Crystal record: GeZnO2 (Pmc21)

This crystal was built from CdZnO2 (Pmc21; itself made from ZnO by substitution) by replacing Cd by Ge.

PBEsol: plane-wave DFT (VASP), gave the structure
HSEsol: hybrid DFT (VASP), at the PBEsol geometry
SevenNet-l3i5: machine-learned potential, relaxed for itself
r2SCAN+rVV10: meta-GGA DFT (VASP), at the PBEsol geometry

Computing times, on virtual CPUs of a shared server
Method | k-points | One run
PBEsol (VASP) | 7×4×4 | 2.5 min on 1 CPU
r2SCAN+rVV10 (VASP) | 7×4×4 | 7.2 min on 2 CPUs
HSEsol (VASP) | 4×2×3 | 6.7 min on 2 CPUs
SevenNet-l3i5 | n/a | under 1 s on 1 CPU
One run is the wall time to compute the 8-atom cell from scratch, at fixed geometry with those k-points, plus any analysis of its bands, orbitals and charges, which differs between methods.

An atom moved by 0.9 Å as the cell relaxed, so its bonds may not be those that it was built with. The cell's proportions changed by 36% as it relaxed. A machine-learned potential finds that this structure, once disturbed, distorts and gains at least 7 meV per atom. In PBEsol, the conduction edge lies off the points of symmetry and was only roughly located, which at times puts the electron mass 10% or more off.

The crystal is orthorhombic (Pmc21). Its primitive cell in extended XYZ format, in Å:
8
Lattice="0 3.1941 0 0 0 7.4981 5.0591 0 0" pbc="T T T"
O 0.801 1.597 5.239
O 3.33 1.597 2.26
O 0.526 0 2.631
O 3.056 0 4.868
Zn 2.485 0 2.909
Zn 5.014 0 4.589
Ge 2.459 1.597 6.011
Ge 4.988 1.597 1.487

Zn has 4 O at 1.92 to 2.04 Å; Ge has 3 O at 1.83 to 2.05 Å.

Property | Method and value
Band gap (eV) | PBEsol gives 2.09, HSEsol gives 3.00, r2SCAN+rVV10 gives 2.40
Formation energy (eV/atom) | PBEsol gives −1.317, SevenNet-l3i5 gives −1.270
Volume per atom (Å³) | PBEsol gives 15.15, SevenNet-l3i5 gives 17.60
Mean static permittivity | PBEsol gives 10.1
Harmonic-mean electron mass (m_e) | PBEsol gives 0.838
Harmonic-mean hole mass (m_e) | PBEsol gives 1.03, r2SCAN+rVV10 gives 1.01
Mean electronic permittivity | PBEsol gives 4.51

In PBEsol the valence edge is mainly O p, Ge s and Ge p.

At 0 K, PBEsol finds almost no stiffness against one strain.